Relaxed structures: Zr2CN

In Zr2CN, every N atom was replaced by B, O or P. Each began in the structure of Zr2CN, and the atoms and the lattice relaxed within its symmetry.

Zr2CB (P4/mmm), relaxed in r2SCAN (VASP):
{"group": "P4/mmm", "cell": {"a": 3.397, "c": 4.8}, "sites": [["B", "1d", 0.5, 0.5, 0.5], ["C", "1a", 0, 0, 0], ["Zr", "1b", 0, 0, 0.5], ["Zr", "1c", 0.5, 0.5, 0]]}

Zr2CP (P4/mmm), relaxed in LDA (SIESTA):
{"group": "P4/mmm", "cell": {"a": 3.507, "c": 4.944}, "sites": [["C", "1a", 0, 0, 0], ["P", "1d", 0.5, 0.5, 0.5], ["Zr", "1b", 0, 0, 0.5], ["Zr", "1c", 0.5, 0.5, 0]]}

Zr2CB (P4/mmm), held on the lattice of Zr2CN, relaxed in PBEsol (VASP):
{"group": "P4/mmm", "cell": {"a": 3.263, "c": 4.611}, "sites": [["B", "1d", 0.5, 0.5, 0.5], ["C", "1a", 0, 0, 0], ["Zr", "1b", 0, 0, 0.5], ["Zr", "1c", 0.5, 0.5, 0]]}

Zr2CB (P4/mmm), held on the lattice of Zr2CN, relaxed in r2SCAN (VASP):
{"group": "P4/mmm", "cell": {"a": 3.289, "c": 4.646}, "sites": [["B", "1d", 0.5, 0.5, 0.5], ["C", "1a", 0, 0, 0], ["Zr", "1b", 0, 0, 0.5], ["Zr", "1c", 0.5, 0.5, 0]]}
